SrMg5In6 (Cmmm)

The starting structure is a calculated one from the Alexandria database (agm006131256).

How was it computed?
We optimised the atoms and lattice with plane-wave r2SCAN in our DFT code, keeping the symmetry. We then ran vdW-DF3-opt2 (Quantum ESPRESSO) on the result. For comparison we relaxed it with PBEsol (our DFT code) and the machine-learned potential PET-OMat-S.

Computing times, on virtual CPUs of a shared AMD EPYC server
Method | k-points | One run
r2SCAN (our DFT code) | 7×7×4 | 1.9 min on 1 CPU
r2SCAN (VASP) | 7×7×4 | not given
PBEsol (our DFT code) | 7×7×4 | 79 s on 1 CPU
vdW-DF3-opt2 (Quantum ESPRESSO) | 7×7×4 | not given
r2SCAN (our DFT code, second run) | 7×7×4 | 72 s on 1 CPU
HSE06 (our DFT code) | 7×7×4 | 76 s on 12 CPUs
PET-OMat-S | n/a | under 1 s on 1 CPU
One run is the wall time to compute the 12-atom cell from scratch, at fixed geometry with those k-points, plus any analysis of its bands, orbitals and charges, which differs between methods.

vdW-DF3-opt2 is a nonlocal van der Waals functional of the third generation, whose exchange and kernel were fitted together to molecular dimers. The density of states is a broadened average over interpolated bands, and can be 20% or more from the value at the Fermi level itself.

What does the calculation predict?
Property | r2SCAN | PBEsol | PET-OMat-S | vdW-DF3-opt2
Formation energy (eV/atom) | −0.191 | −0.175 | −0.159 | n/a
Volume per atom (Å³) | 24.40 | 23.97 | 25.34 | n/a
Bulk modulus (GPa) | n/a | 40 | 34 | n/a
Density of states within 0.4 eV of E_F (states/eV per atom) | 0.37 | 0.40 | n/a | 0.42
Shear modulus (GPa) | n/a | 14 | 12 | n/a
Debye temperature from elasticity (K) | n/a | 189 | 179 | n/a
Highest phonon at Γ (cm⁻¹) | n/a | 202 | 197 | n/a

It has no band gap in r2SCAN. It has none in HSE06 either.

What is known of its stability?
At 0 K, PBEsol finds no imaginary vibration at the zone centre.

Where are the atoms?
data_SrMg5In6
_symmetry_space_group_name_H-M 'Cmmm'
_symmetry_Int_Tables_number 65
_cell_length_a 4.713
_cell_length_b 14.113
_cell_length_c 8.803
_cell_angle_alpha 90
_cell_angle_beta 90
_cell_angle_gamma 90
loop_
_atom_site_label
_atom_site_fract_x
_atom_site_fract_y
_atom_site_fract_z
Mg1 0 0 0.5
Mg2 0 0.3214 0
Mg3 0 0.3316 0.5
Sr1 0 0 0
In1 0 0.5 0.2674
In2 0 0.1722 0.2639